Mg6RuIn2 (P-62m)

Mg6RuIn2 was derived from Mg6RhIn2 (P-62m) by replacing Rh by Ru.

Method
r2SCAN: meta-GGA DFT (our DFT code), gave the structure
HSE06: hybrid DFT (our DFT code), at the r2SCAN geometry
PBEsol: plane-wave DFT (our DFT code), relaxed for itself

Computing times, on virtual CPUs of a shared AMD EPYC server
Method | k-points | One run
r2SCAN (our DFT code) | 5×5×10 | 69 s on 1 CPU
r2SCAN (VASP) | 5×5×10 | not given
PBEsol (our DFT code) | 5×5×10 | 38 s on 1 CPU
MS1 (VASP) | 5×5×10 | not given
HSE06 (our DFT code) | 5×5×10 | 64 s on 8 CPUs
PBEsol+DMFT (w2dynamics) | 10×6×6 | not given
One run is the wall time to compute the 9-atom cell from scratch, at fixed geometry with those k-points, plus any analysis of its bands, orbitals and charges, which differs between methods. DMFT's k-points and times are for primitive cells, which can have fewer atoms, and one run covers its bands and all the iterations of its loop.

A machine-learned potential finds that this structure, once disturbed, distorts and gains at least 24 meV per atom. HSE06 tends to make a metal's bands too wide and its moments too large, so a GGA is often nearer to measurement. The density of states is a broadened average over interpolated bands, and can be 20% or more from the value at the Fermi level itself.

Properties
Property | r2SCAN | HSE06 | PBEsol
Formation energy (eV/atom) | −0.089 | n/a | −0.065
Volume per atom (Å³) | 20.85 | n/a | 20.63
Bulk modulus (GPa) | n/a | n/a | 49
Density of states at E_F (states/eV per atom) | 0.49 | 0.36 | 0.54
Shear modulus (GPa) | n/a | n/a | 23

It has no band gap in r2SCAN. It has none in HSE06 either. Dynamical mean-field theory (PBEsol+DMFT in w2dynamics; U = 4.7 eV and J = 0.62 eV on Ru d) describes the paramagnet at 600 K. Such results depend on U and J. The paramagnet is a Fermi liquid. It has a mass enhancement of 1.1 and no large unscreened d moment.

Stability
At 0 K, PBEsol finds no imaginary vibration at the zone centre, though the machine-learned potential MACE-MPA-0 finds it unstable, with imaginary vibration in a supercell of 36 atoms (down to 126i cm⁻¹).

Structure
The crystal is hexagonal (P-62m). Its primitive cell in JSON:
{"lattice_angstrom": [[8.1212, 0.0, 0.0], [-4.0606, 7.0331, 0.0], [0.0, 0.0, 3.2858]], "species": ["Mg", "Mg", "Mg", "Mg", "Mg", "Mg", "Ru", "In", "In"], "fractional": [[0.3515, 0.0, 0.0], [0.6485, 0.6485, 0.0], [0.0, 0.3515, 0.0], [0.7417, 0.0, 0.5], [0.2583, 0.2583, 0.5], [0.0, 0.7417, 0.5], [0.0, 0.0, 0.0], [0.3333, 0.6667, 0.5], [0.6667, 0.3333, 0.5]]}